Relaxed structures: Ta2Si

In Ta2Si, one Si atom in 8 was replaced by Mg, Cr or Ag. All runs used one cell of 24 atoms, in which the atoms and the lattice relaxed.

Mg substituting for Si in Ta2Si (I4/mcm), 1 in 8, relaxed in r2SCAN (our DFT code):
{"group": "I422", "cell": {"a": 8.772, "c": 10.136}, "sites": [["Mg", "2a", 0, 0, 0], ["Si", "2b", 0, 0, 0.5], ["Si", "4c", 0, 0.5, 0], ["Si", "4d", 0, 0.5, 0.25], ["Si", "4e", 0, 0, 0.249], ["Ta", "16k", 0.0867, 0.2521, 0.3753], ["Ta", "16k", 0.0898, 0.2562, 0.8727]]}

Mg substituting for Si in Ta2Si (I4/mcm), 1 in 8, relaxed in PBEsol (our DFT code):
{"group": "I422", "cell": {"a": 8.725, "c": 10.114}, "sites": [["Mg", "2a", 0, 0, 0], ["Si", "2b", 0, 0, 0.5], ["Si", "4c", 0, 0.5, 0], ["Si", "4d", 0, 0.5, 0.25], ["Si", "4e", 0, 0, 0.2487], ["Ta", "16k", 0.0871, 0.252, 0.3753], ["Ta", "16k", 0.0904, 0.256, 0.8728]]}

Mg substituting for Si in Ta2Si (I4/mcm), 1 in 8, relaxed in r2SCAN-L (VASP):
{"group": "I422", "cell": {"a": 8.782, "c": 10.148}, "sites": [["Mg", "2a", 0, 0, 0], ["Si", "2b", 0, 0, 0.5], ["Si", "4c", 0, 0.5, 0], ["Si", "4d", 0, 0.5, 0.25], ["Si", "4e", 0, 0, 0.2486], ["Ta", "16k", 0.0866, 0.2519, 0.3753], ["Ta", "16k", 0.0899, 0.2559, 0.8729]]}

Mg substituting for Si in Ta2Si (I4/mcm), 1 in 8, relaxed in r2SCAN+SOC (our DFT code):
{"group": "I422", "cell": {"a": 8.774, "c": 10.123}, "sites": [["Mg", "2a", 0, 0, 0], ["Si", "2b", 0, 0, 0.5], ["Si", "4c", 0, 0.5, 0], ["Si", "4d", 0, 0.5, 0.25], ["Si", "4e", 0, 0, 0.2489], ["Ta", "16k", 0.0869, 0.252, 0.3754], ["Ta", "16k", 0.0898, 0.2561, 0.8726]]}

Mg substituting for Si in Ta2Si (I4/mcm), 1 in 8, relaxed in HSE06 (our DFT code):
{"group": "I422", "cell": {"a": 8.772, "c": 10.13}, "sites": [["Mg", "2a", 0, 0, 0], ["Si", "2b", 0, 0, 0.5], ["Si", "4c", 0, 0.5, 0], ["Si", "4d", 0, 0.5, 0.25], ["Si", "4e", 0, 0, 0.2486], ["Ta", "16k", 0.086, 0.2522, 0.3752], ["Ta", "16k", 0.0892, 0.2562, 0.8728]]}

Cr substituting for Si in Ta2Si (I4/mcm), 1 in 8, relaxed in r2SCAN (our DFT code):
{"group": "I422", "cell": {"a": 8.751, "c": 10.082}, "sites": [["Cr", "2a", 0, 0, 0], ["Si", "2b", 0, 0, 0.5], ["Si", "4c", 0, 0.5, 0], ["Si", "4d", 0, 0.5, 0.25], ["Si", "4e", 0, 0, 0.2472], ["Ta", "16k", 0.088, 0.2463, 0.8764], ["Ta", "16k", 0.0881, 0.249, 0.3756]]}

Cr substituting for Si in Ta2Si (I4/mcm), 1 in 8, relaxed in PBEsol (our DFT code):
{"group": "I422", "cell": {"a": 8.706, "c": 10.05}, "sites": [["Cr", "2a", 0, 0, 0], ["Si", "2b", 0, 0, 0.5], ["Si", "4c", 0, 0.5, 0], ["Si", "4d", 0, 0.5, 0.25], ["Si", "4e", 0, 0, 0.2466], ["Ta", "16k", 0.0884, 0.249, 0.3754], ["Ta", "16k", 0.0888, 0.2463, 0.8766]]}

Cr substituting for Si in Ta2Si (I4/mcm), 1 in 8, relaxed in r2SCAN-L (VASP):
{"group": "I422", "cell": {"a": 8.761, "c": 10.096}, "sites": [["Cr", "2a", 0, 0, 0], ["Si", "2b", 0, 0, 0.5], ["Si", "4c", 0, 0.5, 0], ["Si", "4d", 0, 0.5, 0.25], ["Si", "4e", 0, 0, 0.2469], ["Ta", "16k", 0.088, 0.249, 0.3755], ["Ta", "16k", 0.0883, 0.2465, 0.8764]]}

Cr substituting for Si in Ta2Si (I4/mcm), 1 in 8, relaxed in r2SCAN+SOC (our DFT code):
{"group": "I422", "cell": {"a": 8.747, "c": 10.082}, "sites": [["Cr", "2a", 0, 0, 0], ["Si", "2b", 0, 0, 0.5], ["Si", "4c", 0, 0.5, 0], ["Si", "4d", 0, 0.5, 0.25], ["Si", "4e", 0, 0, 0.2472], ["Ta", "16k", 0.088, 0.2465, 0.8763], ["Ta", "16k", 0.0881, 0.2491, 0.3757]]}

Cr substituting for Si in Ta2Si (I4/mcm), 1 in 8, relaxed in HSE06 (our DFT code):
{"group": "I422", "cell": {"a": 8.75, "c": 10.078}, "sites": [["Cr", "2a", 0, 0, 0], ["Si", "2b", 0, 0, 0.5], ["Si", "4c", 0, 0.5, 0], ["Si", "4d", 0, 0.5, 0.25], ["Si", "4e", 0, 0, 0.2473], ["Ta", "16k", 0.0868, 0.2458, 0.8767], ["Ta", "16k", 0.0879, 0.2488, 0.3758]]}

Ag substituting for Si in Ta2Si (I4/mcm), 1 in 8, relaxed in r2SCAN (our DFT code):
{"group": "I422", "cell": {"a": 8.786, "c": 10.112}, "sites": [["Ag", "2a", 0, 0, 0], ["Si", "2b", 0, 0, 0.5], ["Si", "4c", 0, 0.5, 0], ["Si", "4d", 0, 0.5, 0.25], ["Si", "4e", 0, 0, 0.2485], ["Ta", "16k", 0.0869, 0.2516, 0.3747], ["Ta", "16k", 0.0906, 0.2561, 0.8724]]}

Ag substituting for Si in Ta2Si (I4/mcm), 1 in 8, relaxed in PBEsol (our DFT code):
{"group": "I422", "cell": {"a": 8.739, "c": 10.087}, "sites": [["Ag", "2a", 0, 0, 0], ["Si", "2b", 0, 0, 0.5], ["Si", "4c", 0, 0.5, 0], ["Si", "4d", 0, 0.5, 0.25], ["Si", "4e", 0, 0, 0.2482], ["Ta", "16k", 0.0872, 0.2515, 0.3747], ["Ta", "16k", 0.0911, 0.2559, 0.8725]]}

Ag substituting for Si in Ta2Si (I4/mcm), 1 in 8, relaxed in r2SCAN-L (VASP):
{"group": "I422", "cell": {"a": 8.797, "c": 10.131}, "sites": [["Ag", "2a", 0, 0, 0], ["Si", "2b", 0, 0, 0.5], ["Si", "4c", 0, 0.5, 0], ["Si", "4d", 0, 0.5, 0.25], ["Si", "4e", 0, 0, 0.2488], ["Ta", "16k", 0.0869, 0.2517, 0.3748], ["Ta", "16k", 0.0908, 0.2563, 0.8724]]}

Ag substituting for Si in Ta2Si (I4/mcm), 1 in 8, relaxed in r2SCAN+SOC (our DFT code):
{"group": "I422", "cell": {"a": 8.785, "c": 10.106}, "sites": [["Ag", "2a", 0, 0, 0], ["Si", "2b", 0, 0, 0.5], ["Si", "4c", 0, 0.5, 0], ["Si", "4d", 0, 0.5, 0.25], ["Si", "4e", 0, 0, 0.2484], ["Ta", "16k", 0.0871, 0.2516, 0.3747], ["Ta", "16k", 0.0907, 0.2561, 0.8726]]}

Ag substituting for Si in Ta2Si (I4/mcm), 1 in 8, relaxed in HSE06 (our DFT code):
{"group": "I422", "cell": {"a": 8.788, "c": 10.101}, "sites": [["Ag", "2a", 0, 0, 0], ["Si", "2b", 0, 0, 0.5], ["Si", "4c", 0, 0.5, 0], ["Si", "4d", 0, 0.5, 0.25], ["Si", "4e", 0, 0, 0.248], ["Ta", "16k", 0.0863, 0.2516, 0.3745], ["Ta", "16k", 0.0902, 0.256, 0.8725]]}
